Relaxed structures: TaSiC2

Biaxial strain was applied to TaSiC2 in the (0001) plane. Positive strain is tensile. Indices refer to the conventional cell of the ordered crystal (P63mc). The atoms and the rest of the lattice relaxed, so that the only stress is the imposed one.

TaSiC2 (P63mc), +0.75% biaxial strain in the (0001) plane, relaxed in PBEsol (GPAW):
{"group": "P6_3mc", "cell": {"a": 3.214, "c": 11.005}, "sites": [["C", "2a", 0, 0, 0.487], ["C", "2b", "1/3", "2/3", 0.7606], ["Si", "2a", 0, 0, 0.3111], ["Ta", "2b", "1/3", "2/3", 0.5654]]}

TaSiC2 (P63mc), +1.5% biaxial strain in the (0001) plane, relaxed in PBEsol (GPAW):
{"group": "P6_3mc", "cell": {"a": 3.238, "c": 10.959}, "sites": [["C", "2a", 0, 0, 0.4877], ["C", "2b", "1/3", "2/3", 0.7604], ["Si", "2a", 0, 0, 0.3111], ["Ta", "2b", "1/3", "2/3", 0.5648]]}

TaSiC2 (P63mc), +2.25% biaxial strain in the (0001) plane, relaxed in PBEsol (GPAW):
{"group": "P6_3mc", "cell": {"a": 3.262, "c": 10.913}, "sites": [["C", "2a", 0, 0, 0.4884], ["C", "2b", "1/3", "2/3", 0.7602], ["Si", "2a", 0, 0, 0.3112], ["Ta", "2b", "1/3", "2/3", 0.5642]]}

TaSiC2 (P63mc), +2.25% biaxial strain in the (0001) plane, other dimensions held, relaxed in PBEsol (GPAW):
{"group": "P6_3mc", "cell": {"a": 3.262, "c": 11.053}, "sites": [["C", "2a", 0, 0, 0.4882], ["C", "2b", "1/3", "2/3", 0.7599], ["Si", "2a", 0, 0, 0.3113], ["Ta", "2b", "1/3", "2/3", 0.5646]]}
